TaNb2CN2 (Pm)

This crystal was built from Ta3CN2 (Amm2; itself made from TaN by substitution) by replacing 66.7% of the Ta by Nb in an ordered pattern.

VASP relaxed the cell in PBE, with PBE PAW potentials (C, N, Nb_sv, Ta_pv), a 520 eV cutoff, Gaussian smearing of 0.1 eV. A copy was also relaxed with the machine-learned potential PET-OMAD-S.

Computing times, on virtual CPUs of a shared server
Method | k-points | One run
PBE (VASP) | 13×9×9 | not given
r2SCAN (Quantum ESPRESSO) | 13×9×9 | 5.5 min on 16 CPUs
PET-OMAD-S | n/a | under 1 s on 1 CPU
One run is the wall time to compute the 6-atom cell from scratch, at fixed geometry with those k-points, plus any analysis of its bands, orbitals and charges, which differs between methods.

The density of states is a broadened average over interpolated bands, and can be 20% or more from the value at the Fermi level itself. The formation energy's elemental references include diamond-cubic C. A review of the runs doubts the density of states, as the average over energy may be far from the value at the Fermi level itself, and can even change the other way.

data_TaNb2CN2
_symmetry_space_group_name_H-M 'Pm'
_symmetry_Int_Tables_number 6
_cell_length_a 5.229
_cell_length_b 2.929
_cell_length_c 5.301
_cell_angle_alpha 90
_cell_angle_beta 119.48
_cell_angle_gamma 90
loop_
_atom_site_label
_atom_site_fract_x
_atom_site_fract_y
_atom_site_fract_z
C1 0.6079 0 0.9992
N1 0.9997 0 0.6095
N2 0.3871 0 0.3918
Nb1 0.007 0 0.9999
Nb2 0.665 0.5 0.3317
Ta1 0.3333 0.5 0.668

Property | PBE | PET-OMAD-S
Formation energy (eV/atom) | −0.895 | −0.965
Volume per atom (Å³) | 11.78 | 11.49
Bulk modulus (GPa) | n/a | 278
Density of states within 0.4 eV of E_F (states/eV per atom) | 0.25 | n/a

It has no band gap in PBE, and the states at the Fermi level are mainly Nb d and Ta d.

At 0 K, PET-OMAD-S finds no imaginary vibration in a supercell of 48 atoms. Its PBE energy of mixing from Ta3CN2 and Nb3CN2 in the Amm2 structure is −7 meV/atom.